Relaxed structures: NiAgCu2

Films of NiAgCu2 with (100) faces were cut to different thicknesses. Each has the bulk's composition, and bare surfaces. The in-plane lattice was held at the bulk's, and all atoms relaxed.

The (100) surface of NiAgCu2 (I-4m2), 3.7 Å film, relaxed in r2SCAN (VASP):
8
Lattice="3.7093 0 0 0 7.346 0 0 0 14.843" pbc="T T F"
Ag 1.855 3.506 6.112
Cu 0 5.761 6.506
Cu 1.855 0.102 6.843
Ni 0 1.649 6.845
Cu 0 3.775 8
Ni 1.855 5.322 7.998
Cu 1.855 2.088 8.337
Ag 0 7.179 8.731

The (100) surface of NiAgCu2 (I-4m2), 3.7 Å film, relaxed in PBEsol (Quantum ESPRESSO):
8
Lattice="3.6812 0 0 0 7.2994 0 0 0 14.843" pbc="T T F"
Ag 1.841 3.515 6.137
Cu 0 5.697 6.52
Cu 1.841 0.087 6.818
Ni 0 1.65 6.811
Cu 0 3.737 8.025
Ni 1.841 5.3 8.032
Cu 1.841 2.047 8.323
Ag 0 7.165 8.706

The (100) surface of NiAgCu2 (I-4m2), 5.5 Å film, relaxed in r2SCAN (VASP):
12
Lattice="3.7093 0 0 0 7.346 0 0 0 16.686" pbc="T T F"
Ag 1.855 3.654 6.349
Cu 1.855 0.044 6.547
Ni 0 1.82 6.628
Cu 0 5.515 6.603
Cu 1.855 1.894 8.343
Cu 0 3.668 8.343
Ni 1.855 5.447 8.343
Ag 0 7.329 8.343
Cu 1.855 0.044 10.139
Ni 0 1.82 10.058
Cu 0 5.515 10.083
Ag 1.855 3.654 10.337

The (100) surface of NiAgCu2 (I-4m2), 5.5 Å film, relaxed in PBEsol (Quantum ESPRESSO):
12
Lattice="3.6812 0 0 0 7.2994 0 0 0 16.686" pbc="T T F"
Ag 1.841 3.634 6.366
Cu 1.841 0.035 6.547
Ni 0 1.806 6.63
Cu 0 5.486 6.595
Cu 1.841 1.878 8.343
Cu 0 3.65 8.343
Ni 1.841 5.415 8.343
Ag 0 7.281 8.343
Cu 1.841 0.035 10.139
Ni 0 1.806 10.056
Cu 0 5.486 10.091
Ag 1.841 3.634 10.32

The (100) surface of NiAgCu2 (I-4m2), 7.4 Å film, relaxed in r2SCAN (VASP):
16
Lattice="3.7093 0 0 0 7.346 0 0 0 18.529" pbc="T T F"
Ag 1.855 3.636 6.304
Cu 1.855 0.05 6.567
Ni 0 1.774 6.641
Cu 0 5.576 6.585
Cu 0 3.674 8.231
Ni 1.855 5.487 8.238
Cu 1.855 1.845 8.324
Ag 0 7.342 8.431
Ag 1.855 3.669 10.098
Cu 0 5.518 10.205
Cu 1.855 0.001 10.298
Ni 0 1.814 10.291
Cu 1.855 1.903 11.944
Ni 1.855 5.447 11.888
Cu 0 3.723 11.962
Ag 0 7.309 12.225

The (100) surface of NiAgCu2 (I-4m2), 7.4 Å film, relaxed in PBEsol (Quantum ESPRESSO):
16
Lattice="3.6812 0 0 0 7.2994 0 0 0 18.529" pbc="T T F"
Ag 1.841 3.618 6.323
Cu 1.841 0.044 6.574
Ni 0 1.764 6.642
Cu 0 5.539 6.584
Cu 0 3.651 8.24
Ni 1.841 5.452 8.249
Cu 1.841 1.835 8.323
Ag 0 7.295 8.429
Ag 1.841 3.645 10.1
Cu 0 5.485 10.206
Cu 1.841 0.001 10.289
Ni 0 1.802 10.28
Cu 1.841 1.889 11.945
Ni 1.841 5.414 11.887
Cu 0 3.693 11.955
Ag 0 7.267 12.206
